Relaxed structures: InGaPSb

Biaxial strain was applied to InGaPSb in the (001) plane. Positive strain is tensile. Indices refer to the conventional cell of the ordered crystal (Pmm2). The atoms and the rest of the lattice relaxed, so that the only stress is the imposed one.

InGaPSb (Pmm2), -1% biaxial strain in the (001) plane, relaxed in PBEsol (VASP):
{"group": "Pmm2", "cell": {"a": 4.144, "b": 4.211, "c": 6.089}, "sites": [["Ga", "1c", 0.5, 0, 0.7739], ["In", "1b", 0, 0.5, 0.2224], ["P", "1a", 0, 0, 0.983], ["Sb", "1d", 0.5, 0.5, 0.5207]]}

InGaPSb (Pmm2), +1% biaxial strain in the (001) plane, relaxed in PBEsol (VASP):
{"group": "Pmm2", "cell": {"a": 4.228, "b": 4.296, "c": 5.97}, "sites": [["Ga", "1c", 0.5, 0, 0.7739], ["In", "1b", 0, 0.5, 0.2221], ["P", "1a", 0, 0, 0.9832], ["Sb", "1d", 0.5, 0.5, 0.5209]]}

InGaPSb (Pmm2), +2% biaxial strain in the (001) plane, relaxed in PBEsol (VASP):
{"group": "Pmm2", "cell": {"a": 4.27, "b": 4.338, "c": 5.909}, "sites": [["Ga", "1c", 0.5, 0, 0.7739], ["In", "1b", 0, 0.5, 0.2219], ["P", "1a", 0, 0, 0.9832], ["Sb", "1d", 0.5, 0.5, 0.521]]}

InGaPSb (Pmm2), +2% biaxial strain in the (001) plane, other dimensions held, relaxed in PBEsol (VASP):
{"group": "Pmm2", "cell": {"a": 4.27, "b": 4.338, "c": 6.03}, "sites": [["Ga", "1c", 0.5, 0, 0.7734], ["In", "1b", 0, 0.5, 0.2225], ["P", "1a", 0, 0, 0.9836], ["Sb", "1d", 0.5, 0.5, 0.5205]]}
